Computed properties of Mg5Cd3C4 (P-43m)

This crystal was built from Mg2C (Fm-3m) by replacing 37.5% of the Mg by Cd in an ordered pattern.

r2SCAN: meta-GGA DFT (our DFT code), gave the structure
G0W0@HSE06: many-body GW (VASP), at the r2SCAN geometry
PBEsol: plane-wave DFT (our DFT code), relaxed for itself

Computing times, on virtual CPUs of a shared AMD EPYC server
Method | k-points | One run
r2SCAN (our DFT code) | 6×6×6 | 43 s on 1 CPU
r2SCAN (VASP) | 6×6×6 | not given
PBEsol (our DFT code) | 6×6×6 | 32 s on 1 CPU
HISS (our DFT code) | 6×6×6 | 67 s on 6 CPUs
HSE06 (our DFT code) | 6×6×6 | 68 s on 6 CPUs
G0W0@HSE06 (VASP) | 3×3×3 | not given
evGW0@r2SCAN (VASP) | 3×3×3 | not given
One run is the wall time to compute the 12-atom cell from scratch, at fixed geometry with those k-points, plus any analysis of its bands, orbitals and charges, which differs between methods.

A machine-learned potential finds that this structure, once disturbed, distorts and gains at least 29 meV per atom. The G0W0@HSE06 k-mesh misses a band edge, which was reached by a step of 0.18 eV along the r2SCAN bands. The formation energy's elemental references include diamond-cubic C.

Band gap (eV): r2SCAN gives 0.32, G0W0@HSE06 gives 0.75, PBEsol gives 0.07
Formation energy (eV/atom): r2SCAN gives 0.436, PBEsol gives 0.520
Volume per atom (Å³): r2SCAN gives 14.33, PBEsol gives 14.18
Harmonic-mean electron mass (m_e): r2SCAN gives 0.056

In r2SCAN the valence edge is mainly C p. The self-consistent evGW0@r2SCAN in the program VASP gives a band gap of 0.57 eV. The hybrid HISS in our DFT code disagrees on the band gap, giving 1.21 eV. r2SCAN+D4 in our DFT code has no result, as its electronic state failed the program's own checks.

At 0 K, r2SCAN finds a vibration that is very soft or unstable, though the hybrid HISS in our DFT code finds no imaginary vibration at the zone centre. In r2SCAN it is unstable against its elements.

The crystal is cubic, P-43m (No. 215), with a = 5.561 Å. Its sites are C 4e (0.239, 0.239, 0.761); Mg 1b (1/2, 1/2, 1/2), 3d (0, 0, 1/2), 1a (0, 0, 0); Cd 3c (0, 1/2, 1/2).